Crystal record: In3Ga3P2As2Sb2 (Pmm2)

In3Ga3P2As2Sb2 was modelled from Al3PAsSb (Imm2; itself made from AlAs by substitution) by replacing Al by In, then making a 1 + 1 superlattice of In and Ga (010) planes ({100} on the underlying tetragonal axes).

How was it computed?
We optimised the atoms and lattice with plane-wave r2SCAN in our DFT code, keeping the symmetry. We then ran the hybrid HSE06 (VASP) on the result. For comparison we relaxed it with PBEsol (our DFT code).

Computing times, on virtual CPUs of a shared Intel Xeon (Granite Rapids) server
Method | k-points | One run
r2SCAN (our DFT code) | 6×6×2 | 2.9 min on 2 CPUs
r2SCAN (VASP) | 6×6×2 | not given
PBEsol (our DFT code) | 6×6×2 | 2.2 min on 2 CPUs
r2SCAN+D3(BJ) (our DFT code) | 6×6×2 | 2.8 min on 1 CPU
HSE06 (VASP) | 3×3×1 | not given
One run is the wall time to compute the 12-atom cell from scratch, at fixed geometry with those k-points, plus any analysis of its bands, orbitals and charges, which differs between methods.

The formation energy's elemental references include orthorhombic P.

Where are the atoms?
{"space_group": "Pmm2 (No. 25)", "abc_angstrom": [4.214, 4.215, 17.988], "angles": [90, 90, 90], "sites": [["Ga", "1a", 0, 0, 0.0034], ["In", "1d", 0.5, 0.5, 0.5036], ["Ga", "1a", 0, 0, 0.3408], ["In", "1d", 0.5, 0.5, 0.8417], ["Ga", "1a", 0, 0, 0.6557], ["In", "1d", 0.5, 0.5, 0.1547], ["P", "1c", 0.5, 0, 0.0728], ["P", "1b", 0, 0.5, 0.5857], ["As", "1c", 0.5, 0, 0.4159], ["As", "1b", 0, 0.5, 0.9291], ["Sb", "1c", 0.5, 0, 0.7421], ["Sb", "1b", 0, 0.5, 0.2545]]}

What does the calculation predict?
Property | Method and value
Band gap (eV) | r2SCAN gives 0.18, HSE06 gives 0.60, PBEsol gives 0.00
Formation energy (eV/atom) | r2SCAN gives −0.303, PBEsol gives −0.160
Volume per atom (Å³) | r2SCAN gives 26.62, PBEsol gives 26.34

The r2SCAN gap is so narrow that the bands may be crossed or inverted.

What is known of its stability?
At 0 K, the machine-learned potential PET-MAD-S 1.6+D3(BJ) finds no imaginary vibration in a supercell of 48 atoms.